Computed properties of Ga5AlN6 (Cmmm)

This crystal was built from Sc5AlN6 (Cmmm; itself made from ScN by substitution) by replacing Sc by Ga.

We optimised the atoms and lattice with plane-wave r2SCAN in our DFT code, keeping the symmetry. For comparison we relaxed it with the hybrid HSE06 (our DFT code), PBEsol (our DFT code) and the machine-learned potential PET-OMat-S.

Computing times, on virtual CPUs of a shared AMD EPYC server
Method | k-points | One run
r2SCAN (our DFT code) | 7×7×7 | 48 s on 1 CPU
r2SCAN (VASP) | 7×7×7 | not given
PBEsol (our DFT code) | 7×7×7 | 38 s on 1 CPU
r2SCAN+D3(BJ)-ATM (our DFT code) | 7×7×7 | 36 s on 1 CPU
mTASK (VASP) | 7×7×7 | not given
DD-RSH-CAM (our DFT code) | 4×4×4 | 85 s on 1 CPU
HSE06 (our DFT code) | 7×7×7 | 36 s on 6 CPUs
PET-OMat-S | n/a | under 1 s on 1 CPU
One run is the wall time to compute the 12-atom cell from scratch, at fixed geometry with those k-points, plus any analysis of its bands, orbitals and charges, which differs between methods. One run of DD-RSH-CAM (our DFT code) leaves out the run for its permittivity.

The crystal is orthorhombic (Cmmm). Its primitive cell in POSCAR format:
Ga5AlN6
1.0
2.0947 -6.2896 0
2.0947 6.2896 0
0 0 4.1884
N Al Ga
6 1 5
Direct
0.3326 0.6674 0.5
0.8371 0.1629 0
0.6674 0.3326 0.5
0.1629 0.8371 0
0 0 0.5
0.5 0.5 0
0 0 0
0.5 0.5 0.5
0.3333 0.6667 0
0.8341 0.1659 0.5
0.6667 0.3333 0
0.1659 0.8341 0.5

Al has 6 N at 2.05 to 2.09 Å; Ga has 6 N at 2.09 to 2.14 Å.

At 0 K, r2SCAN finds no imaginary vibration at the zone centre.

Property | r2SCAN | HSE06 | PBEsol | PET-OMat-S
Band gap (eV) | 1.27 | 2.06 | 0.64 | n/a
Formation energy (eV/atom) | −0.377 | −0.279 | −0.346 | −0.234
Volume per atom (Å³) | 9.20 | 9.15 | 9.22 | 9.55
Bulk modulus (GPa) | n/a | 256 | 238 | 213
Harmonic-mean electron mass (m_e) | 0.245 | 0.246 | 0.232 | n/a
Shear modulus (GPa) | n/a | 174 | 163 | 142

In r2SCAN the gap is indirect; the valence edge is mainly N p; the conduction edge is mainly Ga s. The hybrid DD-RSH-CAM in our DFT code disagrees on the band gap, giving 2.58 eV.